Computed properties of VHf2SSe5 (Cm)

This crystal was modelled from VPt2SSe5 (Cm; itself made from PtSe2 by substitution) by replacing Pt by Hf.

VASP relaxed the cell in rev-vdW-DF2, with PBE PAW potentials (S, V_sv, Se, Hf_pv), a 500 eV cutoff, Gaussian smearing of 0.1 eV. That geometry also served for the hybrid HSE06+D3(BJ) (VASP) and r2SCAN+D3(BJ) (VASP).

Computing times, on virtual CPUs of a shared Intel Xeon server
Method | k-points | One run
rev-vdW-DF2 (VASP) | 9×9×4 | not given
r2SCAN+D3(BJ) (VASP) | 9×9×4 | not given
v2-sregTM (VASP) | 9×9×4 | not given
HSE06+D3(BJ) (VASP) | 5×5×2 | not given
PBEsol+DMFT (w2dynamics) | 10×10×4 | 20 min on 8 CPUs
One run is the wall time to compute the 9-atom cell from scratch, at fixed geometry with those k-points, plus any analysis of its bands, orbitals and charges, which differs between methods. DMFT's k-points and times are for primitive cells, which can have fewer atoms, and one run covers its bands and all the iterations of its loop.

The formation energy's elemental references include the S8 molecule. The density of states is a broadened average over interpolated bands, and can be 20% or more from the value at the Fermi level itself. The spins were started parallel, and another order may lie lower.

Property | rev-vdW-DF2 | HSE06+D3(BJ) | r2SCAN+D3(BJ)
Formation energy (eV/atom) | −1.149 | n/a | n/a
Spin moment per atom (μB) | 0.12 | 0.17 | 0.13
Volume per atom (Å³) | 22.65 | n/a | n/a
Density of states at E_F (states/eV per atom) | 0.49 | n/a | 0.39

It has no band gap in rev-vdW-DF2, and the states at the Fermi level are mainly V d and Se p. Dynamical mean-field theory (PBEsol+DMFT in w2dynamics; U = 4.9 eV and J = 0.64 eV on V d; a static U of 3 eV on S p and 3 eV on Se p) describes the paramagnet at 600 K. Such results depend on U and J, and some true Mott insulators stay metals. The paramagnet is a metal whose quasiparticles are damped, so its mass enhancement is rough. It has a mass enhancement of 1.9 and unscreened d moments of up to 1.2 μB.

The crystal is monoclinic (Cm). Its primitive cell in JSON:
{"lattice_angstrom": [[6.8395, -1.7992, -0.1999], [6.8395, 1.7992, -0.1999], [-2.2729, 0.0, 8.3477]], "species": ["S", "V", "Se", "Se", "Se", "Se", "Se", "Hf", "Hf"], "fractional": [[0.185, 0.185, 0.1328], [0.0028, 0.0028, 0.0014], [0.8084, 0.8084, 0.8763], [0.5366, 0.5366, 0.8167], [0.1357, 0.1357, 0.5348], [0.8662, 0.8662, 0.4614], [0.4644, 0.4644, 0.1851], [0.3381, 0.3381, 0.6709], [0.6628, 0.6628, 0.3206]]}